Crystal record: SrHgAsH (P3m1)

This crystal was derived from SrZnAsH (P3m1) by replacing Zn by Hg.

Structure relaxed by r2SCAN in the program VASP. Also run on that structure: G0W0@HSE06 (VASP).

Computing times, on virtual CPUs of a shared Intel Xeon server
Method | k-points | One run
r2SCAN (VASP) | 7×7×6 | 2.1 min on 1 CPU
MGGAC (VASP) | 7×7×6 | 3.8 min on 1 CPU
revTPSS (VASP) | 7×7×6 | 3.1 min on 1 CPU
HSE06 (VASP) | 4×4×3 | 2.7 min on 1 CPU
M08-HX (VASP) | 4×4×3 | 12 min on 1 CPU
G0W0@HSE06 (VASP) | 3×3×2 | 6.2 min on 6 CPUs
QSGW (VASP) | 3×3×2 | 36 min on 8 CPUs
One run is the wall time to compute the 4-atom cell from scratch, at fixed geometry with those k-points, plus any analysis of its bands, orbitals and charges, which differs between methods.

The G0W0@HSE06 gap is rough, as its basis and k-mesh aren't fully converged. Spin-orbit coupling is left out of the gap, though the crystal holds Hg. A mobility here is the drift mobility that phonons alone allow, with no impurities, defects or alloy disorder; a Hall mobility can be 0.6 to 2 times that. It is from the Boltzmann equation at the r2SCAN geometry, with bands fitted to a separate HSE06 run and spin–orbit coupling added. The phonons and couplings are PBEsol's, as the program for them takes no meta-GGA. The phonons are adjusted to match the speeds of sound and zone-centre vibrations of r2SCAN (VASP), and PBEsol's permittivity is lowered by a rule tuned to measured ones. In tests with r2SCAN the mobility was 0.7 to 1.2 times the highest measured one for the purest crystals (Si, Ge, GaAs and InP). Across 33 crystals this ratio was typically 1.3, as it was with PBEsol, and between 0.8 and 5 in four cases out of five. A change of under about 10% can be numerical.

The crystal is trigonal (P3m1). Its primitive cell in extended XYZ format, in Å:
4
Lattice="4.4361 0 0 -2.2181 3.8418 0 0 0 5.033" pbc="T T T"
H 0 2.561 0.353
Hg 0 2.561 2.226
As 2.218 1.281 3.025
Sr 0 0 4.954

Band gap (eV): r2SCAN gives 0.59, G0W0@HSE06 gives 0.98
Formation energy (eV/atom): r2SCAN gives −0.601
Volume per atom (Å³): r2SCAN gives 21.44
Electron mobility at 300 K (mean over directions), in cm²/(V s): r2SCAN gives 481

In r2SCAN the gap is nearly direct; the conduction edge is mainly As p and Hg s. QSGW tends to overestimate gaps. The self-consistent QSGW in the program VASP gives a band gap of 1.13 eV. M08-HX typically makes a semiconductor's gap 2.1 eV too wide. The hybrid M08-HX in the program VASP disagrees on the band gap, giving 3.16 eV.

At 0 K, r2SCAN finds no imaginary vibration at the zone centre.